Relaxed structures: ZrTiSnS6

Sheets with different numbers of (0001) layers were taken from layered ZrTiSnS6, stacked as in the bulk. Each sheet stands free in vacuum, and its atoms and in-plane lattice relaxed.

A sheet of ZrTiSnS6 (R3), 1 layer, relaxed in rVV10 (our DFT code):
9
Lattice="6.3079 0 0 -3.154 5.4628 0 0 0 15.9138" pbc="T T F"
S -1.003 1.87 6.5
S 2.036 3.66 6.5
S -1.034 5.396 6.5
Ti 0 3.642 7.776
Sn 3.154 1.821 8.012
Zr 0 0 8.08
S 0.981 1.94 9.413
S -1.964 3.643 9.413
S 0.983 5.343 9.413

A sheet of ZrTiSnS6 (R3), 1 layer, relaxed in r2SCAN+D3(BJ) (VASP) (doubtful):
9
Lattice="6.2264 0 0 -3.1132 5.3922 0 0 0 15.9138" pbc="T T F"
S -0.997 1.882 6.517
S 1.982 3.588 6.517
S -0.985 5.314 6.517
Zr 0 0 7.952
Sn 3.113 1.797 7.952
Ti 0 3.595 7.965
S 0.999 1.879 9.395
S -1.986 3.587 9.395
S 0.986 5.318 9.395

A sheet of ZrTiSnS6 (R3), 2 layers, relaxed in rVV10 (our DFT code):
18
Lattice="6.3093 0 0 -3.1547 5.464 0 0 0 21.7414" pbc="T T F"
S -0.981 1.937 6.498
S 1.967 3.646 6.498
S -0.987 5.345 6.498
Zr 0 0 7.842
Sn 3.155 1.821 7.894
Ti 0 3.643 8.127
S 1.001 1.874 9.412
S -2.033 3.66 9.412
S 1.032 5.394 9.412
S 2.031 0.02 12.328
S 5.276 1.749 12.328
S 2.157 3.695 12.328
Ti 0 0 13.612
Sn 0 3.643 13.842
Zr 3.155 1.821 13.901
S 4.341 0.002 15.242
S 0.986 1.704 15.242
S 4.138 3.758 15.242

A sheet of ZrTiSnS6 (R3), 2 layers, relaxed in r2SCAN+D3(BJ) (VASP):
18
Lattice="6.2235 0 0 -3.1117 5.3897 0 0 0 21.7414" pbc="T T F"
S -0.992 1.892 6.496
S 1.969 3.584 6.496
S -0.977 5.303 6.496
Zr 0 0 7.897
Sn 3.112 1.797 7.908
Ti 0 3.593 8
S 1.002 1.867 9.372
S -1.996 3.588 9.372
S 0.994 5.324 9.372
S -0.996 1.728 12.367
S 2.113 3.663 12.367
S -1.117 5.388 12.367
Ti 0 0 13.739
Zr 3.112 1.797 13.849
Sn 0 3.593 13.826
S 0.975 1.711 15.243
S -2.117 3.69 15.243
S 1.142 5.378 15.243
